Relaxed structures: TiMoCo2Si2

In TiMoCo2Si2, every Co atom was replaced by Ni or Ru. Each began in the structure of TiMoCo2Si2, and the atoms and the lattice relaxed within its symmetry.

TiMoRu2Si2 (Pmc21), held on the lattice of TiMoCo2Si2, relaxed in PBEsol (Quantum ESPRESSO):
{"group": "Pmc2_1", "cell": {"a": 3.587, "b": 6.859, "c": 6.024}, "sites": [["Mo", "2b", 0.5, 0.074, 0.4777], ["Ru", "2a", 0, 0.1902, 0.1491], ["Ru", "2b", 0.5, 0.3122, 0.8476], ["Si", "2a", 0, 0.1234, 0.7663], ["Si", "2b", 0.5, 0.3741, 0.2353], ["Ti", "2a", 0, 0.4314, 0.5241]]}
